Crystal record: CuCrWS4 (P2/m)

CuCrWS4 was built from AgCrWS4 (P2/m; itself made from KCr2S4 by substitution) by replacing Ag by Cu.

The geometry is from PBE (VASP, 500 eV cutoff) under symmetry constraints. Values from the machine-learned potential MACE-MPA-0 follow a separate relaxation.

Computing times, on virtual CPUs of a shared server
Method | k-points | One run
PBE (VASP) | 8×12×5 | 4.2 min on 8 CPUs
r2SCAN (VASP) | 8×12×5 | 12 min on 16 CPUs
MACE-MPA-0 | n/a | under 1 s on 1 CPU
One run is the wall time to compute the 7-atom cell from scratch, at fixed geometry with those k-points, plus any analysis of its bands, orbitals and charges, which differs between methods.

A machine-learned potential finds that this structure, once disturbed, distorts and gains at least 90 meV per atom. The density of states is a broadened average over interpolated bands, and can be 20% or more from the value at the Fermi level itself. The formation energy's elemental references include the S8 molecule. The spins were started parallel, and another order may lie lower.

Formation energy (eV/atom): PBE gives −0.419, MACE-MPA-0 gives −0.424
Spin moment per atom (μB): PBE gives 0.21
Volume per atom (Å³): PBE gives 19.31, MACE-MPA-0 gives 20.06
Bulk modulus (GPa): MACE-MPA-0 gives 48
Density of states at E_F (states/eV per atom): PBE gives 0.33

It has no band gap in PBE, and the states at the Fermi level are mainly W d, S p and Cr d. Local-orbital PBEsol in the program SIESTA has no result, as it relaxes the crystal to another structure.

At 0 K, MACE-MPA-0 finds it unstable, with imaginary vibration at the zone centre (down to 112i cm⁻¹).

The crystal is monoclinic (P2/m). Its primitive cell in extended XYZ format, in Å:
7
Lattice="5.4629 0 1.6629 0 3.3301 0 2.2175 0 8.1069" pbc="T T T"
S 2.373 0 2.954
S 5.211 1.665 3.754
S 2.47 1.665 6.016
S 5.307 0 6.816
Cr 1.109 1.665 4.053
Cu 2.731 0 0.831
W 3.84 0 4.885